Relaxed structures: GaAl3O6

In GaAl3O6, one Ga atom in 4 was replaced by Si or Zn. All runs used one cell of 40 atoms, in which the atoms and the lattice relaxed.

Zn substituting for Ga in GaAl3O6 (R3), 1 in 4, spin-polarized, relaxed in PBEsol (VASP):
{"group": "R3", "cell": {"a": 9.677, "c": 13.141}, "sites": [["Al", "3a", 0, 0, 0.1467], ["Al", "3a", 0, 0, 0.3524], ["Al", "3a", 0, 0, 0.6532], ["Al", "9b", 0.1664, 0.8319, 0.6852], ["Al", "9b", 0.1669, 0.8329, 0.9843], ["Al", "9b", 0.167, 0.3345, 0.4804], ["Ga", "9b", 0.1665, 0.8327, 0.1918], ["O", "9b", 0.0125, 0.6765, 0.0813], ["O", "9b", 0.0127, 0.1767, 0.0801], ["O", "9b", 0.0203, 0.8417, 0.5833], ["O", "9b", 0.0204, 0.3414, 0.5827], ["O", "9b", 0.1527, 0.1459, 0.2502], ["O", "9b", 0.1535, 0.6807, 0.5842], ["O", "9b", 0.1596, 0.0029, 0.7446], ["O", "9b", 0.1645, 0.4876, 0.0806], ["Zn", "3a", 0, 0, 0.8612]]}
